Relaxed structures: SnGeS3Se

One point defect at a time was put into SnGeS3Se: S vacancy (site 1 of 3); S vacancy (site 3 of 3); Ge-on-Se antisite. The perfect cell has 24 atoms. Its lattice was held, and the atoms relaxed.

SnGeS3Se (P3m1), relaxed in PBE+D3(BJ) (VASP):
{"group": "P3m1", "cell": {"a": 3.581, "c": 11.699}, "sites": [["Ge", "1c", "2/3", "1/3", 0.372], ["S", "1a", 0, 0, 0.2567], ["S", "1b", "1/3", "2/3", 0.0121], ["S", "1b", "1/3", "2/3", 0.4882], ["Se", "1c", "2/3", "1/3", 0.7383], ["Sn", "1a", 0, 0, 0.8827]]}

A neutral S vacancy (site 1 of 3) in SnGeS3Se (P3m1), 24-atom cell, relaxed in PBE+D3(BJ) (VASP):
23
Lattice="7.161 0 0 -3.5805 6.2016 0 0 0 11.6986" pbc="T T T"
Sn 3.542 4.151 1.325
Sn 1.752 1.05 1.376
Sn 5.329 1.055 1.369
Sn -0.044 4.151 1.369
Se -0.02 2.073 3.043
Se 3.55 2.103 3.037
Se -1.841 5.168 3.037
Se 1.77 5.174 3.031
S 0.012 6.189 5.917
S -1.525 2.942 5.964
S 1.931 3.036 6.064
S -3.459 6.104 6.064
Ge 3.782 2.138 7.127
Ge -1.755 4.949 7.127
Ge 1.839 5.134 7.359
Ge 0.02 2.05 7.796
S 5.029 1.036 8.737
S 3.643 4.093 8.682
S -0.178 4.421 8.737
S 7.12 0.035 11.527
S 1.734 3.111 11.527
S 5.344 3.111 11.541
S 3.523 0.027 11.569

A neutral S vacancy (site 3 of 3) in SnGeS3Se (P3m1), 24-atom cell, relaxed in PBE+D3(BJ) (VASP):
23
Lattice="7.161 0 0 -3.5805 6.2016 0 0 0 11.6986" pbc="T T T"
Sn 1.775 1.048 1.417
Sn 5.356 1.048 1.417
Sn -0.015 4.16 1.449
Sn 3.565 4.161 1.417
Se -0.015 2.083 3.12
Se 3.565 2.088 3.091
Se -1.821 5.206 3.102
Se 1.79 5.206 3.102
S -1.979 3.429 5.937
S 1.949 3.429 5.937
S -0.015 6.158 6
Ge -0.015 2.068 6.877
Ge 3.565 2.028 7.339
Ge -1.642 5.048 7.559
Ge 1.612 5.048 7.559
S 1.782 0.909 8.606
S 5.349 0.909 8.606
S -0.015 3.85 8.717
S 3.565 4.141 8.767
S -0.015 0.026 11.594
S 3.565 0.001 11.604
S -1.798 3.116 11.617
S 1.768 3.116 11.617

A neutral Ge-on-Se antisite in SnGeS3Se (P3m1), 24-atom cell, relaxed in PBE+D3(BJ) (VASP):
24
Lattice="7.161 0 0 -3.5805 6.2016 0 0 0 11.6986" pbc="T T T"
Sn 0.118 4.256 1.054
Sn 5.483 0.924 1.16
Sn 1.627 1.12 1.41
Sn 3.722 4.017 1.354
Se 1.911 5.004 2.971
Se 3.876 1.923 3.111
Se -1.513 4.935 3.079
Ge -0.815 2.54 3.98
S 3.524 0.016 5.966
S 7.127 0.054 5.951
S 1.702 3.078 5.955
S 5.333 3.109 6.031
Ge 1.754 5.176 7.299
Ge 3.474 2.011 7.381
Ge -0.032 2.074 7.415
Ge -1.809 5.264 7.385
S 3.55 4.131 8.638
S 5.329 1.028 8.693
S -0.028 4.165 8.698
S 1.738 1.05 8.752
S -1.681 3.074 11.419
S 1.901 3.101 11.43
S 3.686 6.012 11.415
S 3.52 0.153 11.484
